Trigonal Hg4SSeTe2 from first principles

Hg4SSeTe2 was modelled from Cd4SSeTe2 (R3m; itself made from Cd4SeTe3 by substitution) by replacing Cd by Hg.

How was it computed?
Structure relaxed by PBEsol in the program VASP. Relaxed separately: the machine-learned potential PET-OMAD-S.

Computing times, on virtual CPUs of a shared server
Method | k-points | One run
PBEsol (VASP) | 6×6×6 | 2.6 min on 1 CPU
PET-OMAD-S | n/a | under 1 s on 1 CPU
One run is the wall time to compute the 8-atom cell from scratch, at fixed geometry with those k-points, plus any analysis of its bands, orbitals and charges, which differs between methods.

The formation energy's elemental references include the S8 molecule.

Where are the atoms?
{"space_group": "R3m (No. 160, hexagonal axes)", "abc_angstrom": [4.433, 4.433, 43.489], "angles": [90, 90, 120], "sites": [["S", "3a", 0, 0, 0.8111], ["Se", "3a", 0, 0, 0.0663], ["Hg", "3a", 0, 0, 0.0056], ["Hg", "3a", 0, 0, 0.7522], ["Hg", "3a", 0, 0, 0.493], ["Hg", "3a", 0, 0, 0.2498], ["Te", "3a", 0, 0, 0.5581], ["Te", "3a", 0, 0, 0.3139]]}

What does the calculation predict?
Property | Method and value
Formation energy (eV/atom) | PBEsol gives −0.136, PET-OMAD-S gives −0.137
Volume per atom (Å³) | PBEsol gives 30.84, PET-OMAD-S gives 30.75
Bulk modulus (GPa) | PET-OMAD-S gives 45

It has no band gap in PBEsol.

What is known of its stability?
At 0 K, PET-OMAD-S finds a vibration that is very soft or unstable.